Relaxed structures from a DFT study of Re on Ge's site in Ge (Fd-3m)

They can include metastable forms and reference structures, such as a clean host or a free molecule. Learned potentials proposed many of the starting structures, and made any amorphous part.

A periodic cell (Ge53Re, charge -1), relaxed in r2SCAN:
54
Lattice="8.5147 -8.5147 0 8.5147 0 8.5147 0 -8.5147 8.5147" pbc="T T T"
Ge 7.849 -6.417 2.111
Ge 4.975 -3.538 2.122
Ge 2.098 -0.663 2.114
Ge 9.234 -10.63 3.557
Ge 6.397 -7.791 3.557
Ge 3.56 -4.954 3.561
Ge 7.81 -9.217 4.972
Ge 4.972 -6.383 4.975
Ge 10.656 -6.374 4.972
Ge 2.131 -3.543 4.975
Ge 7.821 -3.534 4.975
Ge 4.98 -0.694 4.975
Ge 9.24 -13.473 6.402
Ge 6.396 -10.631 6.398
Ge 12.07 -10.632 6.392
Ge 3.553 -7.785 6.401
Ge 9.234 -7.795 6.398
Ge 6.397 -4.96 6.392
Ge 7.811 -12.056 7.806
Ge 4.971 -9.216 7.803
Ge 10.653 -9.215 7.814
Ge 7.813 -6.377 7.814
Ge 13.493 -6.376 7.806
Ge 4.976 -3.539 7.793
Ge 10.654 -3.538 7.806
Ge 2.1 -6.414 7.854
Ge 7.855 -0.659 7.86
Ge 6.402 -13.481 9.237
Ge 12.071 -13.47 9.208
Ge 3.548 -10.626 9.237
Ge 9.23 -10.638 9.239
Ge 14.911 -10.635 9.209
Ge 6.388 -7.798 9.24
Ge 12.077 -7.795 9.241
Ge 9.235 -4.954 9.241
Re 9.235 -16.309 9.258
Ge 10.657 -12.06 10.644
Ge 13.498 -9.224 10.644
Ge 4.967 -6.369 10.643
Ge 7.805 -3.534 10.645
Ge 7.815 -9.213 10.654
Ge 10.65 -6.38 10.655
Ge 12.068 -16.314 12.071
Ge 9.232 -13.479 12.07
Ge 14.907 -13.472 12.069
Ge 6.391 -10.638 12.076
Ge 12.072 -10.636 12.068
Ge 9.232 -7.796 12.09
Ge 13.491 -12.053 13.486
Ge 10.66 -9.223 13.493
Ge 7.805 -6.37 13.494
Ge 14.912 -16.32 14.919
Ge 12.072 -13.474 14.912
Ge 9.227 -10.633 14.919

A periodic cell (Ge53Re, charge -1, atomic moments summing to 1.5 μB), relaxed in r2SCAN:
54
Lattice="8.5147 -8.5147 0 8.5147 0 8.5147 0 -8.5147 8.5147" pbc="T T T"
Ge 7.891 -6.476 2.095
Ge 4.976 -3.538 2.118
Ge 2.051 -0.61 2.099
Ge 9.243 -10.623 3.544
Ge 6.403 -7.801 3.542
Ge 3.562 -4.953 3.56
Ge 7.808 -9.227 4.961
Ge 4.985 -6.378 4.957
Ge 10.654 -6.371 4.967
Ge 2.14 -3.536 4.966
Ge 7.815 -3.537 4.975
Ge 4.97 -0.701 4.968
Ge 9.258 -13.46 6.411
Ge 6.397 -10.636 6.399
Ge 12.07 -10.635 6.398
Ge 3.583 -7.783 6.395
Ge 9.231 -7.799 6.389
Ge 6.392 -4.962 6.395
Ge 7.809 -12.06 7.812
Ge 4.976 -9.223 7.811
Ge 10.645 -9.217 7.812
Ge 7.815 -6.38 7.811
Ge 13.485 -6.369 7.814
Ge 2.203 -6.346 7.847
Ge 4.975 -3.541 7.799
Ge 10.655 -3.536 7.814
Ge 7.759 -0.712 7.886
Re 9.244 -16.302 9.122
Ge 6.416 -13.499 9.25
Ge 12.105 -13.438 9.228
Ge 14.873 -10.671 9.229
Ge 3.531 -10.611 9.249
Ge 9.231 -10.64 9.244
Ge 6.392 -7.795 9.241
Ge 12.07 -7.799 9.24
Ge 9.232 -4.956 9.242
Ge 13.486 -9.23 10.649
Ge 4.977 -6.364 10.65
Ge 10.658 -12.059 10.653
Ge 7.816 -9.212 10.657
Ge 10.648 -6.381 10.656
Ge 7.807 -3.534 10.651
Ge 12.063 -16.305 12.061
Ge 9.224 -13.488 12.06
Ge 14.917 -13.473 12.086
Ge 6.39 -10.639 12.077
Ge 12.063 -10.633 12.087
Ge 9.233 -7.797 12.096
Ge 13.487 -12.056 13.492
Ge 10.65 -9.216 13.516
Ge 7.82 -6.372 13.515
Ge 14.892 -16.312 14.919
Ge 12.065 -13.474 14.914
Ge 9.216 -10.634 14.937

A periodic cell (Ge53Re, charge -3), relaxed in r2SCAN:
54
Lattice="8.5147 -8.5147 0 8.5147 0 8.5147 0 -8.5147 8.5147" pbc="T T T"
Ge 7.953 -6.591 1.96
Ge 1.913 -0.536 1.953
Ge 4.966 -3.533 2.063
Ge 9.253 -10.58 3.497
Ge 6.429 -7.761 3.501
Ge 3.563 -4.933 3.549
Ge 7.783 -9.231 4.935
Ge 4.99 -6.378 4.924
Ge 10.637 -6.375 4.939
Ge 2.114 -3.511 4.926
Ge 4.946 -0.683 4.95
Ge 7.825 -3.545 4.958
Ge 9.286 -13.443 6.399
Ge 6.387 -10.63 6.406
Ge 12.062 -10.647 6.383
Ge 9.211 -7.803 6.379
Ge 3.585 -7.731 6.394
Ge 6.372 -4.955 6.385
Ge 7.8 -12.074 7.804
Ge 4.948 -9.217 7.804
Ge 10.636 -9.225 7.807
Ge 7.793 -6.381 7.811
Ge 13.476 -6.376 7.803
Ge 2.268 -6.254 7.845
Ge 4.965 -3.539 7.806
Ge 10.632 -3.527 7.805
Ge 7.763 -0.703 8.03
Re 9.288 -16.235 8.958
Ge 14.84 -10.687 9.244
Ge 9.218 -10.648 9.246
Ge 6.37 -7.799 9.247
Ge 12.06 -7.804 9.248
Ge 9.214 -4.955 9.248
Ge 6.427 -13.533 9.257
Ge 12.124 -13.41 9.264
Ge 3.484 -10.584 9.257
Ge 10.63 -12.072 10.679
Ge 7.799 -9.219 10.668
Ge 13.472 -9.237 10.679
Ge 4.947 -6.385 10.68
Ge 10.632 -6.385 10.669
Ge 7.781 -3.541 10.676
Ge 11.981 -16.368 12.016
Ge 9.159 -13.548 12.015
Ge 14.903 -13.503 12.117
Ge 6.361 -10.657 12.08
Ge 12.025 -10.629 12.12
Ge 9.216 -7.801 12.122
Ge 13.468 -12.065 13.508
Ge 10.623 -9.215 13.569
Ge 7.797 -6.394 13.566
Ge 12.031 -13.49 14.919
Ge 14.884 -16.382 14.969
Ge 9.14 -10.621 14.981

A periodic cell (Ge53Re, charge -2, atomic moments summing to 0.6 μB), relaxed in r2SCAN:
54
Lattice="8.5147 -8.5147 0 8.5147 0 8.5147 0 -8.5147 8.5147" pbc="T T T"
Ge 7.907 -6.497 2.049
Ge 2.02 -0.604 2.048
Ge 4.973 -3.541 2.089
Ge 9.25 -10.61 3.532
Ge 6.416 -7.777 3.532
Ge 3.565 -4.946 3.556
Ge 7.803 -9.224 4.953
Ge 4.983 -6.383 4.951
Ge 10.655 -6.375 4.954
Ge 2.126 -3.533 4.955
Ge 7.822 -3.545 4.96
Ge 4.967 -0.694 4.959
Ge 9.266 -13.466 6.399
Ge 6.396 -10.633 6.396
Ge 12.072 -10.642 6.388
Ge 3.569 -7.762 6.394
Ge 9.229 -7.798 6.387
Ge 6.386 -4.955 6.387
Ge 7.809 -12.068 7.8
Ge 4.961 -9.221 7.798
Ge 10.65 -9.22 7.809
Ge 7.808 -6.377 7.809
Ge 13.492 -6.378 7.798
Ge 4.972 -3.542 7.805
Ge 10.649 -3.535 7.8
Ge 2.174 -6.351 7.853
Ge 7.799 -0.708 7.904
Re 9.247 -16.295 9.115
Ge 6.419 -13.509 9.244
Ge 12.094 -13.45 9.223
Ge 14.882 -10.661 9.222
Ge 3.52 -10.609 9.245
Ge 9.229 -10.646 9.237
Ge 6.382 -7.8 9.236
Ge 12.077 -7.799 9.239
Ge 9.229 -4.952 9.24
Ge 10.652 -12.068 10.653
Ge 7.811 -9.218 10.652
Ge 13.497 -9.226 10.654
Ge 4.961 -6.377 10.652
Ge 10.648 -6.381 10.655
Ge 7.803 -3.531 10.654
Ge 12.038 -16.339 12.045
Ge 9.206 -13.509 12.044
Ge 14.911 -13.484 12.08
Ge 6.381 -10.649 12.072
Ge 12.06 -10.632 12.08
Ge 9.229 -7.799 12.094
Ge 13.486 -12.058 13.486
Ge 10.65 -9.219 13.516
Ge 7.807 -6.38 13.517
Ge 14.903 -16.349 14.927
Ge 12.061 -13.48 14.911
Ge 9.196 -10.636 14.928

A periodic cell (Ge127Re, charge -2, atomic moments summing to 0.6 μB), relaxed in r2SCAN:
128
Lattice="11.353 -11.353 0 11.353 0 11.353 0 -11.353 11.353" pbc="T T T"
Ge 10.726 -9.323 2.046
Ge 2.032 -0.624 2.044
Ge 7.81 -6.39 2.108
Ge 4.963 -3.543 2.108
Ge 12.086 -13.46 3.527
Ge 9.244 -10.62 3.528
Ge 6.391 -7.801 3.547
Ge 3.552 -4.963 3.547
Ge 10.64 -12.066 4.94
Ge 13.486 -9.221 4.943
Ge 7.809 -9.231 4.954
Ge 4.967 -6.386 4.959
Ge 10.652 -6.389 4.952
Ge 2.122 -3.545 4.953
Ge 7.806 -3.547 4.96
Ge 4.963 -0.701 4.953
Ge 12.073 -16.315 6.38
Ge 9.233 -13.473 6.378
Ge 14.901 -13.483 6.377
Ge 6.391 -10.632 6.379
Ge 12.062 -10.644 6.367
Ge 3.551 -7.802 6.388
Ge 9.223 -7.805 6.377
Ge 6.386 -4.967 6.385
Ge 10.643 -14.903 7.793
Ge 7.803 -12.063 7.792
Ge 13.479 -12.06 7.792
Ge 4.971 -9.231 7.797
Ge 10.646 -9.227 7.792
Ge 16.323 -9.223 7.794
Ge 2.122 -6.384 7.798
Ge 7.81 -6.39 7.798
Ge 13.484 -6.383 7.795
Ge 4.963 -3.544 7.798
Ge 10.654 -3.544 7.804
Ge 7.808 -0.701 7.803
Ge 12.088 -19.156 9.234
Ge 9.233 -16.322 9.226
Ge 14.904 -16.323 9.221
Ge 6.385 -13.474 9.225
Ge 12.065 -13.484 9.219
Ge 17.741 -13.485 9.222
Ge 3.554 -10.62 9.232
Ge 9.222 -10.641 9.22
Ge 14.903 -10.646 9.22
Ge 6.384 -7.803 9.221
Ge 12.06 -7.803 9.219
Ge 9.222 -4.965 9.221
Ge 10.641 -17.751 10.636
Ge 7.806 -14.901 10.633
Ge 13.479 -14.907 10.641
Ge 4.956 -12.067 10.636
Ge 10.643 -12.064 10.636
Ge 16.327 -12.059 10.641
Ge 7.799 -9.227 10.641
Ge 13.484 -9.223 10.636
Ge 19.168 -9.219 10.635
Ge 4.98 -6.373 10.643
Ge 10.647 -6.38 10.641
Ge 16.32 -6.385 10.634
Ge 7.794 -3.56 10.643
Ge 13.486 -3.536 10.635
Ge 2.158 -9.203 10.681
Ge 10.643 -0.703 10.731
Re 12.082 -21.975 11.963
Ge 17.74 -16.319 12.047
Ge 9.248 -19.184 12.078
Ge 14.928 -19.132 12.052
Ge 6.386 -16.32 12.059
Ge 12.064 -16.334 12.063
Ge 3.522 -13.458 12.078
Ge 9.223 -13.483 12.066
Ge 14.905 -13.486 12.06
Ge 20.553 -13.505 12.051
Ge 6.372 -10.643 12.064
Ge 12.063 -10.644 12.063
Ge 17.754 -10.644 12.064
Ge 9.221 -7.802 12.06
Ge 14.902 -7.804 12.066
Ge 12.062 -4.952 12.063
Ge 13.483 -17.755 13.482
Ge 10.647 -14.906 13.476
Ge 16.326 -14.907 13.477
Ge 7.8 -12.06 13.476
Ge 13.485 -12.065 13.479
Ge 19.174 -12.065 13.483
Ge 4.952 -9.223 13.483
Ge 10.641 -9.222 13.479
Ge 16.327 -9.227 13.476
Ge 7.799 -6.381 13.477
Ge 13.479 -6.38 13.476
Ge 10.641 -3.532 13.482
Ge 14.874 -22.021 14.877
Ge 12.039 -19.186 14.876
Ge 17.735 -19.164 14.897
Ge 9.22 -16.325 14.899
Ge 14.896 -16.325 14.896
Ge 20.583 -16.318 14.895
Ge 6.381 -13.486 14.9
Ge 12.061 -13.484 14.905
Ge 17.742 -13.477 14.896
Ge 9.223 -10.645 14.905
Ge 14.904 -10.643 14.905
Ge 12.064 -7.803 14.905
Ge 16.318 -17.742 16.315
Ge 13.485 -14.903 16.322
Ge 19.161 -14.899 16.314
Ge 10.648 -12.059 16.324
Ge 16.323 -12.065 16.322
Ge 7.803 -9.222 16.322
Ge 13.478 -9.229 16.324
Ge 10.641 -6.384 16.322
Ge 17.736 -22.007 17.736
Ge 14.893 -19.167 17.732
Ge 12.053 -16.323 17.736
Ge 17.74 -16.32 17.737
Ge 9.222 -13.485 17.743
Ge 20.585 -19.166 17.752
Ge 14.894 -13.475 17.751
Ge 12.063 -10.644 17.76
Ge 19.16 -17.74 19.156
Ge 16.32 -14.9 19.156
Ge 13.481 -12.063 19.182
Ge 10.643 -9.226 19.182
Ge 20.583 -22.022 20.6
Ge 17.74 -19.165 20.579
Ge 14.894 -16.318 20.579
Ge 12.036 -13.471 20.604

A periodic cell (Ge127Re, charge -1), relaxed in r2SCAN:
128
Lattice="11.353 -11.353 0 11.353 0 11.353 0 -11.353 11.353" pbc="T T T"
Ge 10.685 -9.264 2.091
Ge 7.804 -6.386 2.123
Ge 4.967 -3.55 2.123
Ge 2.088 -0.668 2.087
Ge 12.071 -13.474 3.542
Ge 9.229 -10.633 3.541
Ge 6.386 -7.805 3.545
Ge 3.544 -4.964 3.545
Ge 10.638 -12.067 4.958
Ge 7.804 -9.229 4.964
Ge 13.486 -9.222 4.958
Ge 4.964 -6.387 4.963
Ge 10.65 -6.385 4.966
Ge 2.121 -3.549 4.967
Ge 7.808 -3.549 4.963
Ge 4.97 -0.705 4.966
Ge 12.059 -16.32 6.385
Ge 9.223 -13.48 6.381
Ge 14.899 -13.48 6.379
Ge 6.383 -10.642 6.382
Ge 12.061 -10.644 6.371
Ge 3.547 -7.803 6.387
Ge 9.224 -7.805 6.379
Ge 6.385 -4.966 6.38
Ge 10.637 -14.903 7.804
Ge 7.801 -12.065 7.803
Ge 13.478 -12.06 7.799
Ge 4.967 -9.228 7.803
Ge 10.646 -9.227 7.798
Ge 16.322 -9.222 7.804
Ge 2.122 -6.386 7.804
Ge 7.806 -6.387 7.8
Ge 13.485 -6.386 7.803
Ge 4.966 -3.546 7.8
Ge 10.65 -3.549 7.804
Ge 7.806 -0.705 7.803
Ge 12.073 -19.164 9.23
Ge 9.225 -16.326 9.227
Ge 14.901 -16.322 9.219
Ge 6.379 -13.479 9.225
Ge 12.063 -13.484 9.22
Ge 17.742 -13.482 9.22
Ge 3.543 -10.633 9.228
Ge 9.221 -10.642 9.219
Ge 14.902 -10.646 9.22
Ge 6.383 -7.803 9.219
Ge 12.059 -7.803 9.22
Ge 9.223 -4.965 9.219
Ge 10.64 -17.749 10.641
Ge 7.803 -14.902 10.638
Ge 13.478 -14.908 10.642
Ge 4.958 -12.066 10.641
Ge 10.641 -12.065 10.641
Ge 16.326 -12.061 10.644
Ge 7.8 -9.228 10.643
Ge 13.482 -9.225 10.641
Ge 19.169 -9.222 10.642
Ge 4.966 -6.387 10.644
Ge 10.646 -6.38 10.644
Ge 16.32 -6.387 10.64
Ge 7.807 -3.548 10.644
Ge 13.486 -3.54 10.641
Ge 2.092 -9.264 10.684
Ge 10.683 -0.673 10.682
Re 12.061 -21.997 12.059
Ge 9.229 -19.162 12.073
Ge 14.896 -19.162 12.053
Ge 6.385 -16.32 12.06
Ge 12.062 -16.331 12.061
Ge 17.739 -16.319 12.056
Ge 3.543 -13.477 12.072
Ge 9.22 -13.483 12.062
Ge 14.901 -13.484 12.055
Ge 20.581 -13.476 12.053
Ge 6.374 -10.643 12.062
Ge 12.06 -10.644 12.062
Ge 17.75 -10.643 12.061
Ge 9.221 -7.803 12.056
Ge 14.9 -7.805 12.063
Ge 12.062 -4.955 12.062
Ge 13.484 -17.748 13.485
Ge 10.646 -14.904 13.478
Ge 16.321 -14.902 13.479
Ge 7.8 -12.061 13.479
Ge 13.483 -12.066 13.482
Ge 19.166 -12.065 13.485
Ge 4.958 -9.222 13.485
Ge 10.639 -9.223 13.483
Ge 16.322 -9.229 13.479
Ge 7.803 -6.386 13.481
Ge 13.477 -6.384 13.479
Ge 10.64 -3.539 13.485
Ge 14.896 -22.007 14.895
Ge 12.054 -19.163 14.896
Ge 17.734 -19.16 14.896
Ge 9.226 -16.324 14.898
Ge 14.898 -16.321 14.893
Ge 20.578 -16.317 14.895
Ge 6.383 -13.484 14.9
Ge 12.06 -13.482 14.902
Ge 17.741 -13.48 14.894
Ge 9.221 -10.645 14.902
Ge 14.9 -10.643 14.902
Ge 12.062 -7.805 14.903
Ge 16.317 -17.74 16.316
Ge 13.487 -14.901 16.319
Ge 19.157 -14.902 16.317
Ge 10.645 -12.06 16.326
Ge 16.32 -12.068 16.32
Ge 7.804 -9.22 16.32
Ge 13.48 -9.228 16.326
Ge 10.638 -6.386 16.32
Ge 17.74 -21.996 17.737
Ge 14.899 -19.161 17.735
Ge 20.579 -19.161 17.744
Ge 12.064 -16.319 17.736
Ge 17.736 -16.321 17.737
Ge 9.224 -13.483 17.741
Ge 14.898 -13.479 17.743
Ge 12.062 -10.643 17.751
Ge 19.156 -17.741 19.158
Ge 16.318 -14.903 19.158
Ge 13.485 -12.066 19.167
Ge 10.64 -9.221 19.168
Ge 20.582 -22.007 20.582
Ge 17.742 -19.162 20.581
Ge 14.897 -16.318 20.58
Ge 12.054 -13.477 20.581

A periodic cell (Ge127Re, charge -2, atomic moments summing to 0.6 μB), relaxed in r2SCAN:
128
Lattice="11.353 -11.353 0 11.353 0 11.353 0 -11.353 11.353" pbc="T T T"
Ge 10.693 -9.272 2.086
Ge 7.807 -6.387 2.113
Ge 4.965 -3.546 2.114
Ge 2.066 -0.646 2.059
Ge 12.084 -13.467 3.529
Ge 9.233 -10.625 3.535
Ge 6.392 -7.801 3.543
Ge 3.55 -4.96 3.544
Ge 10.642 -12.066 4.945
Ge 13.485 -9.224 4.946
Ge 7.807 -9.23 4.964
Ge 4.966 -6.388 4.96
Ge 10.652 -6.387 4.965
Ge 2.123 -3.545 4.962
Ge 7.809 -3.546 4.959
Ge 4.965 -0.702 4.961
Ge 12.07 -16.321 6.38
Ge 9.229 -13.477 6.373
Ge 14.903 -13.482 6.376
Ge 6.385 -10.634 6.381
Ge 12.062 -10.643 6.364
Ge 3.551 -7.803 6.386
Ge 9.223 -7.802 6.376
Ge 6.386 -4.965 6.375
Ge 10.644 -14.904 7.795
Ge 7.804 -12.064 7.795
Ge 13.48 -12.061 7.793
Ge 4.97 -9.231 7.805
Ge 10.647 -9.228 7.794
Ge 16.323 -9.225 7.796
Ge 2.125 -6.386 7.805
Ge 7.807 -6.387 7.799
Ge 13.483 -6.384 7.796
Ge 4.968 -3.548 7.799
Ge 10.651 -3.55 7.806
Ge 7.807 -0.703 7.806
Ge 12.082 -19.168 9.23
Ge 9.233 -16.324 9.223
Ge 14.905 -16.32 9.218
Ge 6.383 -13.474 9.224
Ge 12.064 -13.483 9.214
Ge 17.741 -13.484 9.217
Ge 3.541 -10.629 9.228
Ge 9.222 -10.641 9.215
Ge 14.902 -10.646 9.215
Ge 6.386 -7.802 9.216
Ge 12.059 -7.801 9.216
Ge 9.222 -4.965 9.215
Ge 10.644 -17.754 10.639
Ge 7.807 -14.903 10.636
Ge 13.48 -14.907 10.642
Ge 4.955 -12.066 10.639
Ge 10.642 -12.067 10.639
Ge 16.327 -12.062 10.642
Ge 7.801 -9.227 10.642
Ge 13.486 -9.222 10.638
Ge 19.172 -9.223 10.64
Ge 4.971 -6.387 10.645
Ge 10.646 -6.38 10.643
Ge 16.323 -6.386 10.636
Ge 7.809 -3.549 10.645
Ge 13.485 -3.534 10.639
Ge 2.096 -9.269 10.685
Ge 10.693 -0.673 10.688
Re 12.051 -21.98 12.04
Ge 14.894 -19.164 12.043
Ge 20.586 -13.472 12.043
Ge 9.235 -19.168 12.075
Ge 6.385 -16.318 12.059
Ge 12.065 -16.334 12.058
Ge 17.74 -16.318 12.051
Ge 3.535 -13.467 12.075
Ge 9.221 -13.484 12.063
Ge 14.902 -13.483 12.056
Ge 6.37 -10.64 12.058
Ge 12.062 -10.643 12.057
Ge 17.752 -10.645 12.058
Ge 9.223 -7.803 12.057
Ge 14.902 -7.8 12.062
Ge 12.06 -4.95 12.059
Ge 13.485 -17.756 13.484
Ge 10.648 -14.91 13.478
Ge 16.324 -14.904 13.48
Ge 7.797 -12.061 13.479
Ge 13.485 -12.065 13.483
Ge 19.176 -12.065 13.483
Ge 4.952 -9.222 13.485
Ge 10.644 -9.224 13.484
Ge 16.329 -9.227 13.477
Ge 7.804 -6.383 13.48
Ge 13.48 -6.378 13.479
Ge 10.643 -3.531 13.485
Ge 14.887 -22.016 14.881
Ge 12.045 -19.166 14.889
Ge 17.736 -19.163 14.891
Ge 9.222 -16.327 14.896
Ge 14.896 -16.323 14.891
Ge 20.584 -16.316 14.891
Ge 6.378 -13.484 14.897
Ge 12.059 -13.484 14.902
Ge 17.743 -13.476 14.89
Ge 9.221 -10.646 14.901
Ge 14.904 -10.639 14.901
Ge 12.065 -7.801 14.901
Ge 16.32 -17.742 16.314
Ge 13.486 -14.905 16.322
Ge 19.161 -14.902 16.312
Ge 10.646 -12.061 16.328
Ge 16.325 -12.066 16.322
Ge 7.804 -9.222 16.322
Ge 13.48 -9.227 16.327
Ge 10.642 -6.384 16.322
Ge 17.741 -22.003 17.733
Ge 14.895 -19.163 17.727
Ge 20.581 -19.161 17.741
Ge 12.054 -16.317 17.734
Ge 17.741 -16.322 17.732
Ge 9.222 -13.484 17.741
Ge 14.899 -13.478 17.742
Ge 12.062 -10.642 17.753
Ge 19.161 -17.742 19.16
Ge 16.324 -14.903 19.158
Ge 13.486 -12.066 19.171
Ge 10.641 -9.221 19.172
Ge 20.588 -22.013 20.584
Ge 17.743 -19.166 20.577
Ge 14.894 -16.314 20.577
Ge 12.048 -13.473 20.581

A periodic cell (Ge53Re, charge -1), relaxed in HSE06:
54
Lattice="8.5147 -8.5147 0 8.5147 0 8.5147 0 -8.5147 8.5147" pbc="T T T"
Ge 7.853 -6.419 2.111
Ge 4.976 -3.538 2.113
Ge 2.094 -0.661 2.111
Ge 9.24 -10.629 3.558
Ge 6.398 -7.786 3.558
Ge 3.561 -4.951 3.562
Ge 7.81 -9.218 4.967
Ge 4.968 -6.387 4.977
Ge 10.656 -6.374 4.969
Ge 2.126 -3.547 4.98
Ge 7.827 -3.532 4.979
Ge 4.983 -0.687 4.977
Ge 9.242 -13.482 6.412
Ge 6.395 -10.632 6.395
Ge 12.068 -10.628 6.39
Ge 3.548 -7.783 6.41
Ge 9.233 -7.796 6.395
Ge 6.399 -4.963 6.39
Ge 7.811 -12.055 7.804
Ge 4.971 -9.216 7.803
Ge 10.65 -9.214 7.815
Ge 7.815 -6.379 7.815
Ge 13.493 -6.377 7.804
Ge 4.976 -3.538 7.788
Ge 10.653 -3.538 7.806
Ge 2.102 -6.414 7.86
Ge 7.851 -0.664 7.863
Re 9.232 -16.312 9.248
Ge 6.408 -13.487 9.235
Ge 12.073 -13.469 9.201
Ge 3.542 -10.621 9.236
Ge 9.233 -10.643 9.244
Ge 14.907 -10.637 9.204
Ge 6.383 -7.794 9.242
Ge 12.08 -7.798 9.243
Ge 9.232 -4.951 9.244
Ge 10.664 -12.066 10.645
Ge 13.505 -9.224 10.646
Ge 4.96 -6.366 10.645
Ge 7.804 -3.526 10.646
Ge 7.812 -9.214 10.651
Ge 10.652 -6.379 10.653
Ge 12.064 -16.318 12.07
Ge 9.229 -13.48 12.07
Ge 14.911 -13.474 12.067
Ge 6.39 -10.64 12.078
Ge 12.071 -10.631 12.068
Ge 9.232 -7.797 12.088
Ge 13.49 -12.054 13.479
Ge 10.66 -9.22 13.495
Ge 7.807 -6.371 13.495
Ge 14.919 -16.32 14.926
Ge 12.071 -13.474 14.911
Ge 9.228 -10.626 14.926

A periodic cell (Ge53Re, charge -2, net moment 1 μB), relaxed in HSE06:
54
Lattice="8.5147 -8.5147 0 8.5147 0 8.5147 0 -8.5147 8.5147" pbc="T T T"
Ge 7.917 -6.509 2.045
Ge 2.008 -0.593 2.045
Ge 4.972 -3.54 2.081
Ge 9.259 -10.607 3.532
Ge 6.419 -7.767 3.533
Ge 3.567 -4.944 3.557
Ge 7.802 -9.225 4.944
Ge 10.655 -6.375 4.948
Ge 4.978 -6.389 4.954
Ge 2.121 -3.538 4.956
Ge 7.831 -3.541 4.962
Ge 4.971 -0.687 4.96
Ge 9.268 -13.471 6.407
Ge 6.398 -10.632 6.395
Ge 12.071 -10.641 6.383
Ge 3.564 -7.761 6.403
Ge 9.228 -7.8 6.379
Ge 6.388 -4.957 6.383
Ge 7.808 -12.069 7.8
Ge 4.961 -9.222 7.799
Ge 10.648 -9.22 7.805
Ge 7.809 -6.381 7.804
Ge 13.496 -6.376 7.8
Ge 4.97 -3.543 7.802
Ge 10.652 -3.531 7.801
Ge 2.181 -6.345 7.856
Ge 7.792 -0.712 7.911
Re 9.249 -16.294 9.09
Ge 12.097 -13.448 9.226
Ge 14.877 -10.666 9.223
Ge 9.229 -10.647 9.239
Ge 6.38 -7.799 9.238
Ge 12.077 -7.8 9.238
Ge 9.228 -4.951 9.239
Ge 6.429 -13.516 9.251
Ge 3.512 -10.598 9.25
Ge 10.649 -12.073 10.656
Ge 7.808 -9.22 10.654
Ge 13.503 -9.221 10.656
Ge 4.956 -6.381 10.657
Ge 10.65 -6.379 10.654
Ge 7.807 -3.526 10.656
Ge 12.032 -16.347 12.045
Ge 9.198 -13.514 12.044
Ge 14.914 -13.485 12.077
Ge 6.378 -10.653 12.074
Ge 12.058 -10.629 12.076
Ge 9.229 -7.8 12.094
Ge 13.486 -12.057 13.483
Ge 10.65 -9.22 13.519
Ge 7.808 -6.38 13.519
Ge 14.908 -16.35 14.935
Ge 12.061 -13.482 14.91
Ge 9.194 -10.629 14.939

A periodic cell (Ge53Re, net moment 1 μB), relaxed in HSE06:
54
Lattice="8.5147 -8.5147 0 8.5147 0 8.5147 0 -8.5147 8.5147" pbc="T T T"
Ge 7.808 -6.378 2.145
Ge 4.975 -3.538 2.135
Ge 2.145 -0.697 2.153
Ge 9.232 -10.647 3.567
Ge 6.387 -7.816 3.564
Ge 3.557 -4.958 3.563
Ge 7.819 -9.221 4.972
Ge 4.973 -6.377 4.976
Ge 10.647 -6.372 4.976
Ge 2.135 -3.556 4.987
Ge 7.818 -3.524 4.983
Ge 4.979 -0.699 4.977
Ge 9.235 -13.488 6.414
Ge 6.397 -10.635 6.393
Ge 12.065 -10.629 6.394
Ge 3.559 -7.812 6.393
Ge 9.232 -7.797 6.4
Ge 6.402 -4.962 6.393
Ge 7.818 -12.05 7.802
Ge 4.983 -9.216 7.804
Ge 10.649 -9.215 7.813
Ge 2.116 -6.438 7.843
Ge 7.815 -6.378 7.812
Ge 13.48 -6.376 7.807
Ge 4.975 -3.54 7.784
Ge 10.646 -3.542 7.805
Ge 7.828 -0.642 7.837
Ge 6.392 -13.469 9.215
Ge 12.066 -13.471 9.201
Ge 3.556 -10.636 9.216
Ge 9.23 -10.636 9.243
Ge 14.913 -10.637 9.202
Ge 6.39 -7.794 9.241
Ge 12.074 -7.801 9.243
Ge 9.233 -4.958 9.243
Re 9.231 -16.319 9.301
Ge 10.66 -12.059 10.635
Ge 13.498 -9.232 10.634
Ge 4.97 -6.359 10.632
Ge 7.808 -3.531 10.636
Ge 7.813 -9.211 10.651
Ge 10.652 -6.382 10.652
Ge 12.081 -16.284 12.08
Ge 9.239 -13.463 12.077
Ge 14.908 -13.465 12.064
Ge 6.394 -10.633 12.078
Ge 12.074 -10.64 12.064
Ge 9.232 -7.797 12.085
Ge 13.489 -12.054 13.482
Ge 10.655 -9.227 13.481
Ge 7.813 -6.363 13.48
Ge 14.906 -16.287 14.906
Ge 12.068 -13.471 14.91
Ge 9.234 -10.62 14.926
